Relaxed structures: ScAg

In ScAg, a fraction x of the Sc atoms was replaced by Mg. Every composition used one cell of 8 atoms with 4 of these sites, and the atoms and the lattice relaxed.

MgScAg2 (P4/mmm), relaxed in PBE (VASP):
{"group": "P4/mmm", "cell": {"a": 4.817, "c": 3.375}, "sites": [["Ag", "2f", 0, 0.5, 0], ["Mg", "1d", 0.5, 0.5, 0.5], ["Sc", "1b", 0, 0, 0.5]]}
